Relaxed structures: Pt6Pd2Cu

The amount of Ga in Pt6Pd2Cu was varied, by putting it in place of one Pt atom (next to 3 Cu and 9 Pt) in cells of 36 and 9 atoms. In each cell the atoms and the lattice relaxed.

Pt6Pd2Cu (P-6m2), relaxed in PBEsol (our DFT code):
{"group": "P-6m2", "cell": {"a": 2.706, "c": 20.928}, "sites": [["Cu", "1a", 0, 0, 0], ["Pd", "2i", "2/3", "1/3", 0.3271], ["Pt", "2g", 0, 0, 0.2156], ["Pt", "2g", 0, 0, 0.4378], ["Pt", "2i", "2/3", "1/3", 0.1013]]}

Pt6Pd2Cu (P-6m2), relaxed in LDA (GPAW):
{"group": "P-6m2", "cell": {"a": 2.686, "c": 20.735}, "sites": [["Cu", "1a", 0, 0, 0], ["Pd", "2i", "2/3", "1/3", 0.3273], ["Pt", "2g", 0, 0, 0.2158], ["Pt", "2g", 0, 0, 0.4379], ["Pt", "2i", "2/3", "1/3", 0.1013]]}

Pt6Pd2Cu (P-6m2), relaxed in r2SCAN+SOC (our DFT code):
{"group": "P-6m2", "cell": {"a": 2.721, "c": 21.085}, "sites": [["Cu", "1a", 0, 0, 0], ["Pd", "2i", "2/3", "1/3", 0.3272], ["Pt", "2g", 0, 0, 0.2154], ["Pt", "2g", 0, 0, 0.438], ["Pt", "2i", "2/3", "1/3", 0.1008]]}

Pt6Pd2Cu (P-6m2), relaxed in MS-B86bl (VASP):
{"group": "P-6m2", "cell": {"a": 2.698, "c": 21.016}, "sites": [["Cu", "1a", 0, 0, 0], ["Pd", "2i", "2/3", "1/3", 0.3271], ["Pt", "2g", 0, 0, 0.2154], ["Pt", "2g", 0, 0, 0.4381], ["Pt", "2i", "2/3", "1/3", 0.1014]]}

Pt6Pd2Cu (P-6m2), relaxed in HSE06 (our DFT code):
{"group": "P-6m2", "cell": {"a": 2.707, "c": 21.17}, "sites": [["Cu", "1a", 0, 0, 0], ["Pd", "2i", "2/3", "1/3", 0.3281], ["Pt", "2g", 0, 0, 0.2166], ["Pt", "2g", 0, 0, 0.4389], ["Pt", "2i", "2/3", "1/3", 0.1022]]}

Ga substituting for Pt (next to 3 Cu and 9 Pt) in Pt6Pd2Cu (P-6m2), 4.17% Ga, relaxed in r2SCAN (our DFT code):
{"group": "P3m1", "cell": {"a": 5.445, "c": 21.004}, "sites": [["Cu", "1c", "2/3", "1/3", 0], ["Cu", "3d", 0.1653, 0.3306, 0.0015], ["Ga", "1a", 0, 0, 0.1078], ["Pd", "1a", 0, 0, 0.3249], ["Pd", "1a", 0, 0, 0.6732], ["Pd", "3d", 0.0001, 0.5001, 0.6727], ["Pd", "3d", 0.0006, 0.5003, 0.3266], ["Pt", "1a", 0, 0, 0.9006], ["Pt", "1c", "2/3", "1/3", 0.215], ["Pt", "1c", "2/3", "1/3", 0.4382], ["Pt", "1c", "2/3", "1/3", 0.5618], ["Pt", "1c", "2/3", "1/3", 0.7844], ["Pt", "3d", 0.0005, 0.5002, 0.8997], ["Pt", "3d", 0.1664, 0.3327, 0.4373], ["Pt", "3d", 0.1666, 0.3333, 0.785], ["Pt", "3d", 0.1668, 0.3336, 0.5615], ["Pt", "3d", 0.167, 0.3339, 0.2131], ["Pt", "3d", 0.5011, 0.0021, 0.1006]]}

Ga substituting for Pt (next to 3 Cu and 9 Pt) in Pt6Pd2Cu (P-6m2), 4.17% Ga, relaxed in PBEsol (our DFT code):
{"group": "P3m1", "cell": {"a": 5.419, "c": 20.811}, "sites": [["Cu", "1c", "2/3", "1/3", 0], ["Cu", "3d", 0.166, 0.3319, 0.0013], ["Ga", "1a", 0, 0, 0.1069], ["Pd", "1a", 0, 0, 0.3254], ["Pd", "1a", 0, 0, 0.673], ["Pd", "3d", 0.0001, 0.5001, 0.6726], ["Pd", "3d", 0.0006, 0.5003, 0.3269], ["Pt", "1a", 0, 0, 0.8997], ["Pt", "1c", "2/3", "1/3", 0.2155], ["Pt", "1c", "2/3", "1/3", 0.4381], ["Pt", "1c", "2/3", "1/3", 0.5622], ["Pt", "1c", "2/3", "1/3", 0.7841], ["Pt", "3d", 0.0004, 0.5002, 0.8989], ["Pt", "3d", 0.1663, 0.3326, 0.4372], ["Pt", "3d", 0.1666, 0.3332, 0.7846], ["Pt", "3d", 0.1668, 0.3336, 0.5619], ["Pt", "3d", 0.1669, 0.3338, 0.2137], ["Pt", "3d", 0.501, 0.0021, 0.1013]]}

Ga substituting for Pt (next to 3 Cu and 9 Pt) in Pt6Pd2Cu (P-6m2), 4.17% Ga, relaxed in r2SCAN+SOC (our DFT code):
{"group": "P3m1", "cell": {"a": 5.45, "c": 20.958}, "sites": [["Cu", "1c", "2/3", "1/3", 0], ["Cu", "3d", 0.1653, 0.3306, 0.0014], ["Ga", "1a", 0, 0, 0.1076], ["Pd", "1a", 0, 0, 0.3253], ["Pd", "1a", 0, 0, 0.6731], ["Pd", "3d", 0.0002, 0.5001, 0.6727], ["Pd", "3d", 0.0005, 0.5003, 0.3266], ["Pt", "1a", 0, 0, 0.9003], ["Pt", "1c", "2/3", "1/3", 0.2148], ["Pt", "1c", "2/3", "1/3", 0.438], ["Pt", "1c", "2/3", "1/3", 0.5619], ["Pt", "1c", "2/3", "1/3", 0.7845], ["Pt", "3d", 0.0005, 0.5002, 0.8995], ["Pt", "3d", 0.1664, 0.3328, 0.4373], ["Pt", "3d", 0.1666, 0.3332, 0.785], ["Pt", "3d", 0.1668, 0.3335, 0.5617], ["Pt", "3d", 0.1669, 0.3338, 0.2133], ["Pt", "3d", 0.501, 0.0019, 0.1007]]}

Ga substituting for Pt (next to 3 Cu and 9 Pt) in Pt6Pd2Cu (P-6m2), 4.17% Ga, relaxed in MS-B86bl (VASP):
{"group": "P3m1", "cell": {"a": 5.408, "c": 20.885}, "sites": [["Cu", "1c", "2/3", "1/3", 0.9999], ["Cu", "3d", 0.1666, 0.3333, 0.0007], ["Ga", "1a", 0, 0, 0.1089], ["Pd", "1a", 0, 0, 0.3254], ["Pd", "1a", 0, 0, 0.6731], ["Pd", "3d", 0.0001, 0.5, 0.6727], ["Pd", "3d", 0.0004, 0.5002, 0.327], ["Pt", "1a", 0, 0, 0.8993], ["Pt", "1c", "2/3", "1/3", 0.2151], ["Pt", "1c", "2/3", "1/3", 0.4385], ["Pt", "1c", "2/3", "1/3", 0.5621], ["Pt", "1c", "2/3", "1/3", 0.7843], ["Pt", "3d", 0.0002, 0.5001, 0.8984], ["Pt", "3d", 0.1664, 0.3327, 0.4376], ["Pt", "3d", 0.1666, 0.3333, 0.7847], ["Pt", "3d", 0.1668, 0.3337, 0.5617], ["Pt", "3d", 0.1672, 0.3344, 0.2137], ["Pt", "3d", 0.501, 0.0019, 0.1014]]}

Ga substituting for Pt (next to 3 Cu and 9 Pt) in Pt6Pd2Cu (P-6m2), 4.17% Ga, relaxed in HSE06 (our DFT code):
{"group": "P3m1", "cell": {"a": 5.424, "c": 21.071}, "sites": [["Cu", "1c", "2/3", "1/3", 0.9999], ["Cu", "3d", 0.1664, 0.3328, 0.0012], ["Ga", "1a", 0, 0, 0.11], ["Pd", "1a", 0, 0, 0.3256], ["Pd", "1a", 0, 0, 0.6726], ["Pd", "3d", 0.0001, 0.5, 0.6721], ["Pd", "3d", 0.0007, 0.5003, 0.3273], ["Pt", "1a", 0, 0, 0.8993], ["Pt", "1c", "2/3", "1/3", 0.2154], ["Pt", "1c", "2/3", "1/3", 0.4389], ["Pt", "1c", "2/3", "1/3", 0.561], ["Pt", "1c", "2/3", "1/3", 0.7838], ["Pt", "3d", 0.0004, 0.5002, 0.8982], ["Pt", "3d", 0.1664, 0.3328, 0.4382], ["Pt", "3d", 0.1667, 0.3334, 0.7842], ["Pt", "3d", 0.1668, 0.3336, 0.5608], ["Pt", "3d", 0.1671, 0.3342, 0.214], ["Pt", "3d", 0.501, 0.002, 0.102]]}

Ga substituting for Pt (next to 3 Cu and 9 Pt) in Pt6Pd2Cu (P-6m2), 16.7% Ga, relaxed in r2SCAN (our DFT code):
9
Lattice="2.746 0 0 -1.373 2.3781 0 0 0 20.5613" pbc="T T T"
Cu 0 1.585 0.172
Ga 0 0 2.145
Pt 0 1.585 4.207
Pd 0 0 6.595
Pt 0 1.585 8.923
Pt 0 1.585 11.537
Pd 0 0 13.861
Pt 0 1.585 16.202
Pt 0 0 18.604

Ga substituting for Pt (next to 3 Cu and 9 Pt) in Pt6Pd2Cu (P-6m2), 16.7% Ga, relaxed in PBEsol (our DFT code):
9
Lattice="2.732 0 0 -1.366 2.366 0 0 0 20.4" pbc="T T T"
Cu 0 1.577 0.158
Ga 0 0 2.129
Pt 0 1.577 4.199
Pd 0 0 6.557
Pt 0 1.577 8.856
Pt 0 1.577 11.454
Pd 0 0 13.749
Pt 0 1.577 16.064
Pt 0 0 18.434

Ga substituting for Pt (next to 3 Cu and 9 Pt) in Pt6Pd2Cu (P-6m2), 16.7% Ga, relaxed in LDA (GPAW):
9
Lattice="2.7132 0 0 -1.3566 2.3497 0 0 0 20.2107" pbc="T T T"
Cu 0 1.566 0.15
Ga 0 0 2.106
Pt 0 1.566 4.169
Pd 0 0 6.504
Pt 0 1.566 8.78
Pt 0 1.566 11.347
Pd 0 0 13.617
Pt 0 1.566 15.91
Pt 0 0 18.259

Ga substituting for Pt (next to 3 Cu and 9 Pt) in Pt6Pd2Cu (P-6m2), 16.7% Ga, relaxed in r2SCAN+SOC (our DFT code):
9
Lattice="2.7487 0 0 -1.3743 2.3804 0 0 0 20.514" pbc="T T T"
Cu 0 1.587 0.167
Ga 0 0 2.142
Pt 0 1.587 4.207
Pd 0 0 6.584
Pt 0 1.587 8.903
Pt 0 1.587 11.512
Pd 0 0 13.826
Pt 0 1.587 16.164
Pt 0 0 18.552

Ga substituting for Pt (next to 3 Cu and 9 Pt) in Pt6Pd2Cu (P-6m2), 16.7% Ga, relaxed in MS-B86bl (VASP):
9
Lattice="2.7268 0 0 -1.3634 2.3615 0 0 0 20.4857" pbc="T T T"
Cu 0 1.574 0.159
Ga 0 0 2.145
Pt 0 1.574 4.219
Pd 0 0 6.586
Pt 0 1.574 8.897
Pt 0 1.574 11.494
Pd 0 0 13.804
Pt 0 1.574 16.132
Pt 0 0 18.505

Ga substituting for Pt (next to 3 Cu and 9 Pt) in Pt6Pd2Cu (P-6m2), 16.7% Ga, relaxed in HSE06 (our DFT code):
9
Lattice="2.7387 0 0 -1.3694 2.3718 0 0 0 20.5982" pbc="T T T"
Cu 0 1.581 0.157
Ga 0 0 2.187
Pt 0 1.581 4.246
Pd 0 0 6.631
Pt 0 1.581 8.96
Pt 0 1.581 11.542
Pd 0 0 13.864
Pt 0 1.581 16.202
Pt 0 0 18.604
